Relaxed structures: LiAg3Cl4

In LiAg3Cl4, a fraction x of the Ag atoms was replaced by Cu. Every composition used one cell of 8 atoms with 3 of these sites, and the atoms and the lattice relaxed.

LiAg3Cl4 (I-42m), relaxed in PBEsol (GPAW):
{"group": "I-42m", "cell": {"a": 5.791, "c": 11.509}, "sites": [["Ag", "2b", 0, 0, 0.5], ["Ag", "4d", 0, 0.5, 0.25], ["Cl", "8i", 0.2369, 0.2369, 0.8812], ["Li", "2a", 0, 0, 0]]}

LiAg3Cl4 (I-42m), relaxed in r2SCAN (VASP):
{"group": "I-42m", "cell": {"a": 5.853, "c": 11.612}, "sites": [["Ag", "2b", 0, 0, 0.5], ["Ag", "4d", 0, 0.5, 0.25], ["Cl", "8i", 0.2326, 0.2326, 0.8832], ["Li", "2a", 0, 0, 0]]}

LiAg3Cl4 (I-42m), relaxed in SOGGA (VASP):
{"group": "I-42m", "cell": {"a": 5.759, "c": 11.438}, "sites": [["Ag", "2b", 0, 0, 0.5], ["Ag", "4d", 0, 0.5, 0.25], ["Cl", "8i", 0.2363, 0.2363, 0.8815], ["Li", "2a", 0, 0, 0]]}

LiCuAg2Cl4 (I-42m), relaxed in PBEsol (GPAW):
{"group": "I-42m", "cell": {"a": 5.508, "c": 11.772}, "sites": [["Ag", "4d", 0, 0.5, 0.25], ["Cl", "8i", 0.2437, 0.2437, 0.3894], ["Cu", "2b", 0, 0, 0.5], ["Li", "2a", 0, 0, 0]]}

LiCuAg2Cl4 (I-42m), relaxed in r2SCAN (VASP):
{"group": "I-42m", "cell": {"a": 5.492, "c": 12.119}, "sites": [["Ag", "4d", 0, 0.5, 0.25], ["Cl", "8i", 0.2468, 0.2468, 0.3915], ["Cu", "2b", 0, 0, 0.5], ["Li", "2a", 0, 0, 0]]}

LiCuAg2Cl4 (I-42m), relaxed in SOGGA (VASP):
{"group": "I-42m", "cell": {"a": 5.456, "c": 11.76}, "sites": [["Ag", "4d", 0, 0.5, 0.25], ["Cl", "8i", 0.2439, 0.2439, 0.3898], ["Cu", "2b", 0, 0, 0.5], ["Li", "2a", 0, 0, 0]]}

LiCu2AgCl4 (I-4), relaxed in PBEsol (GPAW):
{"group": "I-4", "cell": {"a": 5.54, "c": 10.79}, "sites": [["Ag", "2c", 0, 0.5, 0.25], ["Cl", "8g", 0.2249, 0.7371, 0.6187], ["Cu", "2b", 0, 0, 0.5], ["Cu", "2d", 0, 0.5, 0.75], ["Li", "2a", 0, 0, 0]]}

LiCu2AgCl4 (I-4), relaxed in r2SCAN (VASP):
{"group": "I-4", "cell": {"a": 5.579, "c": 10.869}, "sites": [["Ag", "2c", 0, 0.5, 0.25], ["Cl", "8g", 0.2267, 0.7325, 0.6166], ["Cu", "2b", 0, 0, 0.5], ["Cu", "2d", 0, 0.5, 0.75], ["Li", "2a", 0, 0, 0]]}

LiCu2AgCl4 (I-4), relaxed in SOGGA (VASP):
{"group": "I-4", "cell": {"a": 5.505, "c": 10.698}, "sites": [["Ag", "2c", 0, 0.5, 0.25], ["Cl", "8g", 0.2248, 0.7363, 0.6183], ["Cu", "2b", 0, 0, 0.5], ["Cu", "2d", 0, 0.5, 0.75], ["Li", "2a", 0, 0, 0]]}

LiCu3Cl4 (I-42m), relaxed in PBEsol (GPAW):
{"group": "I-42m", "cell": {"a": 5.349, "c": 10.7}, "sites": [["Cl", "8i", 0.2447, 0.2447, 0.3725], ["Cu", "2b", 0, 0, 0.5], ["Cu", "4d", 0, 0.5, 0.25], ["Li", "2a", 0, 0, 0]]}

LiCu3Cl4 (I-42m), relaxed in r2SCAN (VASP):
{"group": "I-42m", "cell": {"a": 5.381, "c": 10.747}, "sites": [["Cl", "8i", 0.2477, 0.2477, 0.3738], ["Cu", "2b", 0, 0, 0.5], ["Cu", "4d", 0, 0.5, 0.25], ["Li", "2a", 0, 0, 0]]}

LiCu3Cl4 (I-42m), relaxed in SOGGA (VASP):
{"group": "I-42m", "cell": {"a": 5.308, "c": 10.62}, "sites": [["Cl", "8i", 0.2449, 0.2449, 0.3725], ["Cu", "2b", 0, 0, 0.5], ["Cu", "4d", 0, 0.5, 0.25], ["Li", "2a", 0, 0, 0]]}
